Relaxed structures: PtInSn

A uniaxial stress strained PtInSn along [001]. Positive strain is tensile. The atoms and the rest of the lattice relaxed, so that the only stress is the imposed one.

PtInSn (F-43m), +1.2% uniaxial strain along [001], relaxed in PBEsol (VASP):
{"group": "I-4m2", "cell": {"a": 4.509, "c": 6.479}, "sites": [["In", "2c", 0, 0.5, 0.25], ["Pt", "2a", 0, 0, 0], ["Sn", "2d", 0, 0.5, 0.75]]}

PtInSn (F-43m), +2.4% uniaxial strain along [001], relaxed in PBEsol (VASP):
{"group": "I-4m2", "cell": {"a": 4.49, "c": 6.556}, "sites": [["In", "2c", 0, 0.5, 0.25], ["Pt", "2a", 0, 0, 0], ["Sn", "2d", 0, 0.5, 0.75]]}

PtInSn (F-43m), +3.6% uniaxial strain along [001], relaxed in PBEsol (VASP):
{"group": "I-4m2", "cell": {"a": 4.471, "c": 6.633}, "sites": [["In", "2c", 0, 0.5, 0.25], ["Pt", "2a", 0, 0, 0], ["Sn", "2d", 0, 0.5, 0.75]]}

PtInSn (F-43m), +3.6% uniaxial strain along [001], other dimensions held, relaxed in PBEsol (VASP):
{"group": "I-4m2", "cell": {"a": 4.529, "c": 6.633}, "sites": [["In", "2c", 0, 0.5, 0.25], ["Pt", "2a", 0, 0, 0], ["Sn", "2d", 0, 0.5, 0.75]]}
